Computed properties of Ga2Sc3InN6 (P1)

This crystal was built from GaAl2N3 (Imm2; itself made from AlN by substitution) by replacing Al by In, then replacing 75% of the In by Sc in an ordered pattern.

HSE06: hybrid DFT (VASP), gave the structure
r2SCAN: meta-GGA DFT (VASP), relaxed for itself
PET-OMat-S: machine-learned potential, relaxed for itself

Computing times, on virtual CPUs of a shared AMD EPYC server
Method | k-points | One run
HSE06 (VASP) | 3×3×3 | 16 min on 16 CPUs
r2SCAN (VASP) | 6×6×5 | 4.2 min on 8 CPUs
PET-OMat-S | n/a | under 1 s on 1 CPU
One run is the wall time to compute the 12-atom cell from scratch, at fixed geometry with those k-points, plus any analysis of its bands, orbitals and charges, which differs between methods. Semilocal runs correct the energies, forces and stresses of HSE06 (VASP) for a coarse k-mesh, and a single run's time leaves them out.

The HSE06 k-mesh is coarse, which can put its gap about 0.05 eV off.

The crystal is triclinic (P1). Its primitive cell in POSCAR format:
Ga2Sc3InN6
1.0
-1.6772 5.0742 2.3873
-1.6769 -5.0753 2.3898
3.3547 -0.0013 4.7776
N Sc In Ga
6 3 1 2
Direct
0.0419 0.7196 0.3809
0.5318 0.2232 0.8768
0.8648 0.8586 0.8621
0.3656 0.3636 0.364
0.7186 0.0368 0.391
0.2298 0.5518 0.8779
0.3353 0.6628 0.4994
0.6661 0.3361 0.4989
0.1639 0.8358 0.0018
0.8333 0.165 0.9994
0.001 0.9973 0.4983
0.4977 0.4995 0.9995

Sc has 4 N at 2.08 to 2.11 Å; In has 4 N at 2.15 to 2.17 Å; Ga has 4 N at 1.96 to 2.01 Å.

Property | HSE06 | r2SCAN | PET-OMat-S
Band gap (eV) | 3.44 | 2.66 | n/a
Formation energy (eV/atom) | −1.032 | −1.126 | −0.950
Volume per atom (Å³) | 13.55 | 13.63 | 13.90
Bulk modulus (GPa) | n/a | n/a | 137
Harmonic-mean electron mass (m_e) | n/a | 0.350 | n/a
Harmonic-mean hole mass (m_e) | n/a | 3.34 | n/a

In HSE06 the gap is indirect.

At 0 K, PET-OMat-S finds no imaginary vibration at the zone centre. Its HSE06 energy of mixing from GaIn2N3 and GaSc2N3 in the Imm2 structure is −4 meV/atom.